Relaxed structures: TaNbO5

Shear strain was applied to TaNbO5 between [010] and [100]. The strain is the decrease of the right angle between them, in hundredths of a radian. Indices refer to the conventional cell of the ordered crystal (P2/m). Only the atoms relaxed in the strained cells.

TaNbO5 (P2/m), +1.12% shear strain between [010] and [100], relaxed in PBEsol (VASP):
{"group": "P-1", "cell": {"a": 3.837, "b": 6.772, "c": 7.717, "alpha": 89.82, "beta": 89.36, "gamma": 74.03}, "sites": [["Nb", "2i", 0.3556, 0.7916, 0.5014], ["O", "1e", 0.5, 0.5, 0], ["O", "1h", 0.5, 0.5, 0.5], ["O", "2i", 0.1872, 0.1311, 0.5], ["O", "2i", 0.1879, 0.1294, 0], ["O", "2i", 0.3402, 0.7998, 0.251], ["O", "2i", 0.3403, 0.7998, 0.7497], ["Ta", "2i", 0.3525, 0.7922, 0.0014]]}

TaNbO5 (P2/m), +2.25% shear strain between [010] and [100], relaxed in PBEsol (VASP):
{"group": "P-1", "cell": {"a": 3.837, "b": 6.772, "c": 7.717, "alpha": 89.65, "beta": 88.71, "gamma": 74.03}, "sites": [["Nb", "2i", 0.3545, 0.7917, 0.5139], ["O", "1e", 0.5, 0.5, 0], ["O", "1h", 0.5, 0.5, 0.5], ["O", "2i", 0.1873, 0.1307, 0.4988], ["O", "2i", 0.188, 0.1291, 0.9993], ["O", "2i", 0.3402, 0.7993, 0.2547], ["O", "2i", 0.3404, 0.7995, 0.7535], ["Ta", "2i", 0.352, 0.7923, 0.0138]]}

TaNbO5 (P2/m), +3.38% shear strain between [010] and [100], relaxed in PBEsol (VASP):
{"group": "P-1", "cell": {"a": 3.838, "b": 6.772, "c": 7.718, "alpha": 89.47, "beta": 88.06, "gamma": 74.03}, "sites": [["Nb", "2i", 0.3543, 0.7917, 0.5149], ["O", "1e", 0.5, 0.5, 0], ["O", "1h", 0.5, 0.5, 0.5], ["O", "2i", 0.1875, 0.1304, 0.4984], ["O", "2i", 0.1882, 0.1289, 0.999], ["O", "2i", 0.3392, 0.7989, 0.2551], ["O", "2i", 0.3396, 0.799, 0.754], ["Ta", "2i", 0.3518, 0.7923, 0.0147]]}
